Relaxed structures: ZrBr3

One point defect at a time was put into ZrBr3: Br vacancy; Zr vacancy. The perfect cell has 24 atoms. Its lattice was held, and the atoms relaxed.

ZrBr3 (P63/mcm), relaxed in PBE+D3(BJ) (GPAW):
{"group": "P6_3/mcm", "cell": {"a": 6.707, "c": 6.169}, "sites": [["Br", "6g", 0, 0.329, 0.25], ["Zr", "2b", 0, 0, 0]]}

ZrBr3 (P63/mcm), relaxed in LDA (CP2K):
{"group": "P6_3/mcm", "cell": {"a": 6.553, "c": 6.094}, "sites": [["Br", "6g", 0, 0.3323, 0.25], ["Zr", "2b", 0, 0, 0]]}

A neutral Br vacancy in ZrBr3 (P63/mcm), 24-atom cell, relaxed in PBE+D3(BJ) (GPAW):
23
Lattice="0 -6.7068 6.1692 5.8082 3.3534 6.1692 -5.8082 3.3534 6.1692" pbc="T T T"
Zr 0 -0.003 0.026
Zr 0 -0.129 3.086
Br -1.957 -1.128 4.625
Br 1.957 -1.128 4.625
Br 0 -4.496 4.655
Br -3.879 2.284 4.655
Br 3.879 2.284 4.655
Zr 0 -0.127 6.165
Br -1.84 1.176 7.597
Br 1.84 1.176 7.597
Br 0 -2.27 7.729
Zr 0 0 9.229
Br -1.916 -1.088 10.769
Br 1.916 -1.088 10.769
Br 0 2.212 10.767
Zr 0 0.006 12.301
Br 0 -2.183 13.877
Br -1.888 1.116 13.879
Br 1.888 1.116 13.879
Br 0 4.431 13.868
Br -3.967 -2.18 13.996
Br 3.967 -2.18 13.996
Zr 0 0.005 15.461

A neutral Br vacancy in ZrBr3 (P63/mcm), 24-atom cell, relaxed in LDA (CP2K):
23
Lattice="0 -6.5527 6.094 5.6748 3.2763 6.094 -5.6748 3.2763 6.094" pbc="T T T"
Zr 0 -0.009 0.031
Zr 0 -0.135 3.033
Br 0 -4.378 4.596
Br -1.934 -1.092 4.571
Br 1.934 -1.092 4.571
Br -3.772 2.218 4.595
Br 3.772 2.218 4.595
Zr 0 -0.123 6.104
Br -1.817 1.168 7.514
Br 1.817 1.168 7.514
Br 0 -2.239 7.632
Zr 0 0 9.11
Br -1.897 -1.059 10.638
Br 1.897 -1.059 10.638
Br 0 2.178 10.644
Zr 0 -0.001 12.165
Br 0 -2.165 13.711
Br -1.867 1.1 13.712
Br 1.867 1.1 13.712
Br 0 4.3 13.696
Br -3.857 -2.12 13.815
Br 3.857 -2.12 13.815
Zr 0 -0.001 15.26

A neutral Zr vacancy in ZrBr3 (P63/mcm), 24-atom cell, relaxed in PBE+D3(BJ) (GPAW):
{"group": "R-3m", "cell": {"a": 11.616, "c": 18.508}, "sites": [["Br", "18h", 0.1043, 0.2086, 0.2482], ["Br", "18h", 0.1092, 0.2184, 0.5833], ["Br", "18h", 0.1103, 0.2206, 0.9166], ["Zr", "3b", 0, 0, 0.5], ["Zr", "6c", 0, 0, 0.1444], ["Zr", "6c", 0, 0, 0.3353]]}

A neutral Zr vacancy in ZrBr3 (P63/mcm), 24-atom cell, relaxed in LDA (CP2K):
{"group": "R-3m", "cell": {"a": 11.35, "c": 18.282}, "sites": [["Br", "18h", 0.1052, 0.2104, 0.2476], ["Br", "18h", 0.1103, 0.2206, 0.5834], ["Br", "18h", 0.1104, 0.5552, 0.5842], ["Zr", "3b", 0, 0, 0.5], ["Zr", "6c", 0, 0, 0.1443], ["Zr", "6c", 0, 0, 0.3353]]}
